Relaxed structures: MgTiO3

In MgTiO3, one Mg atom in 8 was replaced by Mn, Fe or Te. All runs used one cell of 40 atoms, in which the atoms and the lattice relaxed.

Mn substituting for Mg in MgTiO3 (R-3), 1 in 8, spin-polarized, relaxed in r2SCAN:
{"group": "R3", "cell": {"a": 10.127, "c": 13.912}, "sites": [["Mg", "3a", 0, 0, 0.1453], ["Mg", "9b", 0.0003, 0.4999, 0.8549], ["Mg", "9b", 0.001, 0.5008, 0.1453], ["Mn", "3a", 0, 0, 0.858], ["O", "9b", 0.0088, 0.8234, 0.0794], ["O", "9b", 0.0088, 0.3233, 0.0807], ["O", "9b", 0.0091, 0.8504, 0.745], ["O", "9b", 0.0189, 0.175, 0.5864], ["O", "9b", 0.0193, 0.6749, 0.5861], ["O", "9b", 0.1526, 0.477, 0.5871], ["O", "9b", 0.1571, 0.01, 0.2536], ["O", "9b", 0.1755, 0.1559, 0.4132], ["Ti", "3a", 0, 0, 0.3556], ["Ti", "3a", 0, 0, 0.6437], ["Ti", "9b", 0.1659, 0.3335, 0.6893], ["Ti", "9b", 0.1666, 0.8317, 0.9781]]}

Mn substituting for Mg in MgTiO3 (R-3), 1 in 8, spin-polarized, relaxed in PBEsol:
{"group": "R3", "cell": {"a": 10.11, "c": 13.874}, "sites": [["Mg", "3a", 0, 0, 0.1447], ["Mg", "9b", 0.0003, 0.5, 0.8553], ["Mg", "9b", 0.0005, 0.5005, 0.1449], ["Mn", "3a", 0, 0, 0.8575], ["O", "9b", 0.009, 0.8227, 0.0796], ["O", "9b", 0.0091, 0.3229, 0.0802], ["O", "9b", 0.0101, 0.8522, 0.7458], ["O", "9b", 0.0195, 0.1755, 0.5867], ["O", "9b", 0.0197, 0.6756, 0.5865], ["O", "9b", 0.1549, 0.4795, 0.5868], ["O", "9b", 0.1574, 0.0108, 0.2535], ["O", "9b", 0.1755, 0.1557, 0.4131], ["Ti", "3a", 0, 0, 0.3552], ["Ti", "3a", 0, 0, 0.6442], ["Ti", "9b", 0.1662, 0.3335, 0.6889], ["Ti", "9b", 0.1664, 0.832, 0.9783]]}

Mn substituting for Mg in MgTiO3 (R-3), 1 in 8, spin-polarized, relaxed in r2SCAN+rVV10:
{"group": "R3", "cell": {"a": 10.106, "c": 13.86}, "sites": [["Mg", "3a", 0, 0, 0.1452], ["Mg", "9b", 0.0003, 0.5, 0.855], ["Mg", "9b", 0.001, 0.5007, 0.1452], ["Mn", "3a", 0, 0, 0.8581], ["O", "9b", 0.0088, 0.8504, 0.7452], ["O", "9b", 0.009, 0.8237, 0.0795], ["O", "9b", 0.009, 0.3235, 0.0807], ["O", "9b", 0.0188, 0.1752, 0.5863], ["O", "9b", 0.0193, 0.6752, 0.586], ["O", "9b", 0.1528, 0.4771, 0.5869], ["O", "9b", 0.1569, 0.0098, 0.2535], ["O", "9b", 0.1757, 0.1561, 0.4134], ["Ti", "3a", 0, 0, 0.3556], ["Ti", "3a", 0, 0, 0.6437], ["Ti", "9b", 0.1659, 0.3334, 0.6892], ["Ti", "9b", 0.1667, 0.8318, 0.9782]]}

Fe substituting for Mg in MgTiO3 (R-3), 1 in 8, spin-polarized, relaxed in r2SCAN:
{"group": "R3", "cell": {"a": 10.112, "c": 13.884}, "sites": [["Fe", "3a", 0, 0, 0.8567], ["Mg", "3a", 0, 0, 0.1452], ["Mg", "9b", 0.0001, 0.4996, 0.8546], ["Mg", "9b", 0.1664, 0.8329, 0.4787], ["O", "9b", 0.0089, 0.8232, 0.0797], ["O", "9b", 0.009, 0.3236, 0.0802], ["O", "9b", 0.0102, 0.8526, 0.7466], ["O", "9b", 0.0186, 0.6759, 0.5866], ["O", "9b", 0.019, 0.1756, 0.5867], ["O", "9b", 0.1567, 0.4807, 0.5867], ["O", "9b", 0.1579, 0.0106, 0.2532], ["O", "9b", 0.1755, 0.1564, 0.4131], ["Ti", "3a", 0, 0, 0.3555], ["Ti", "3a", 0, 0, 0.6439], ["Ti", "9b", 0.1656, 0.8317, 0.9777], ["Ti", "9b", 0.1659, 0.3335, 0.6892]]}

Fe substituting for Mg in MgTiO3 (R-3), 1 in 8, spin-polarized, relaxed in PBEsol:
{"group": "R3", "cell": {"a": 10.097, "c": 13.852}, "sites": [["Fe", "3a", 0, 0, 0.8562], ["Mg", "3a", 0, 0, 0.1446], ["Mg", "9b", 0, 0.4996, 0.8549], ["Mg", "9b", 0.1668, 0.8325, 0.4783], ["O", "9b", 0.0091, 0.8225, 0.0798], ["O", "9b", 0.0093, 0.3232, 0.0799], ["O", "9b", 0.0114, 0.8541, 0.7471], ["O", "9b", 0.019, 0.6764, 0.5869], ["O", "9b", 0.0196, 0.1759, 0.5869], ["O", "9b", 0.1581, 0.4823, 0.5866], ["O", "9b", 0.1582, 0.0114, 0.2531], ["O", "9b", 0.1755, 0.1563, 0.4129], ["Ti", "3a", 0, 0, 0.3553], ["Ti", "3a", 0, 0, 0.6443], ["Ti", "9b", 0.1655, 0.832, 0.9778], ["Ti", "9b", 0.1661, 0.3337, 0.6889]]}

Fe substituting for Mg in MgTiO3 (R-3), 1 in 8, spin-polarized, relaxed in r2SCAN+rVV10:
{"group": "R3", "cell": {"a": 10.092, "c": 13.833}, "sites": [["Fe", "3a", 0, 0, 0.8568], ["Mg", "3a", 0, 0, 0.1451], ["Mg", "9b", 0.0002, 0.4996, 0.8547], ["Mg", "9b", 0.1664, 0.8329, 0.4786], ["O", "9b", 0.0091, 0.8234, 0.0798], ["O", "9b", 0.0092, 0.3238, 0.0804], ["O", "9b", 0.0099, 0.8525, 0.7467], ["O", "9b", 0.0186, 0.6761, 0.5865], ["O", "9b", 0.0189, 0.1758, 0.5865], ["O", "9b", 0.157, 0.4807, 0.5865], ["O", "9b", 0.1578, 0.0104, 0.2531], ["O", "9b", 0.1757, 0.1567, 0.4132], ["Ti", "3a", 0, 0, 0.3555], ["Ti", "3a", 0, 0, 0.6439], ["Ti", "9b", 0.1656, 0.8317, 0.9777], ["Ti", "9b", 0.1659, 0.3335, 0.6892]]}

Te substituting for Mg in MgTiO3 (R-3), 1 in 8, spin-polarized, relaxed in r2SCAN:
{"group": "R3", "cell": {"a": 10.235, "c": 13.94}, "sites": [["Mg", "3a", 0, 0, 0.146], ["Mg", "9b", 0.0036, 0.5022, 0.8559], ["Mg", "9b", 0.0117, 0.5039, 0.1451], ["O", "9b", 0.0041, 0.854, 0.7516], ["O", "9b", 0.0055, 0.3536, 0.7479], ["O", "9b", 0.0092, 0.8268, 0.0774], ["O", "9b", 0.0144, 0.1713, 0.5869], ["O", "9b", 0.0191, 0.6766, 0.5888], ["O", "9b", 0.137, 0.4614, 0.5817], ["O", "9b", 0.1544, 0.009, 0.254], ["O", "9b", 0.1738, 0.1549, 0.4137], ["Te", "3a", 0, 0, 0.8498], ["Ti", "3a", 0, 0, 0.3541], ["Ti", "3a", 0, 0, 0.6371], ["Ti", "9b", 0.1663, 0.341, 0.6868], ["Ti", "9b", 0.1696, 0.8297, 0.9813]]}

Te substituting for Mg in MgTiO3 (R-3), 1 in 8, spin-polarized, relaxed in PBEsol:
{"group": "R3", "cell": {"a": 10.203, "c": 13.95}, "sites": [["Mg", "3a", 0, 0, 0.145], ["Mg", "9b", 0.003, 0.5015, 0.8558], ["Mg", "9b", 0.0111, 0.5047, 0.1448], ["O", "9b", 0.0055, 0.8527, 0.7491], ["O", "9b", 0.0078, 0.825, 0.0773], ["O", "9b", 0.0083, 0.3531, 0.7484], ["O", "9b", 0.0162, 0.1731, 0.5867], ["O", "9b", 0.0198, 0.6764, 0.5876], ["O", "9b", 0.1409, 0.4646, 0.5845], ["O", "9b", 0.1546, 0.0087, 0.2536], ["O", "9b", 0.1759, 0.1547, 0.414], ["Te", "3a", 0, 0, 0.8528], ["Ti", "3a", 0, 0, 0.3521], ["Ti", "3a", 0, 0, 0.6382], ["Ti", "9b", 0.165, 0.3385, 0.687], ["Ti", "9b", 0.1681, 0.8263, 0.9818]]}

Te substituting for Mg in MgTiO3 (R-3), 1 in 8, spin-polarized, relaxed in r2SCAN+rVV10:
{"group": "R3", "cell": {"a": 10.213, "c": 13.878}, "sites": [["Mg", "3a", 0, 0, 0.1456], ["Mg", "9b", 0.0034, 0.5018, 0.8559], ["Mg", "9b", 0.0116, 0.5043, 0.145], ["O", "9b", 0.0042, 0.854, 0.7519], ["O", "9b", 0.0051, 0.3531, 0.748], ["O", "9b", 0.0094, 0.8271, 0.0771], ["O", "9b", 0.0144, 0.1715, 0.587], ["O", "9b", 0.0189, 0.6768, 0.5885], ["O", "9b", 0.1368, 0.4612, 0.5813], ["O", "9b", 0.1542, 0.0087, 0.2537], ["O", "9b", 0.1741, 0.155, 0.4138], ["Te", "3a", 0, 0, 0.8515], ["Ti", "3a", 0, 0, 0.3538], ["Ti", "3a", 0, 0, 0.6377], ["Ti", "9b", 0.1658, 0.3403, 0.687], ["Ti", "9b", 0.1693, 0.8292, 0.9812]]}
